Relaxed structures: YAlO3

In YAlO3, every Al atom was replaced by Sc, Ti or Fe. Each began in the structure of YAlO3, and the atoms and the lattice relaxed within its symmetry.

YTiO3 (R-3c), spin-polarized, unstable to distortion according to a learned potential, relaxed in PBEsol (VASP):
{"group": "R-3c", "cell": {"a": 5.531, "c": 12.832}, "sites": [["O", "18e", 0, 0.4001, 0.25], ["Ti", "6b", 0, 0, 0], ["Y", "6a", 0, 0, 0.25]]}

YFeO3 (R-3c), spin-polarized, unstable to distortion according to a learned potential, relaxed in PBEsol (VASP):
{"group": "R-3c", "cell": {"a": 5.378, "c": 12.469}, "sites": [["Fe", "6b", 0, 0, 0], ["O", "18e", 0, 0.4137, 0.25], ["Y", "6a", 0, 0, 0.25]]}

YFeO3 (R-3c), held on the lattice of YAlO3, spin-polarized, relaxed in PBEsol (VASP):
{"group": "R-3c", "cell": {"a": 5.257, "c": 12.597}, "sites": [["Fe", "6b", 0, 0, 0], ["O", "18e", 0, 0.4182, 0.25], ["Y", "6a", 0, 0, 0.25]]}
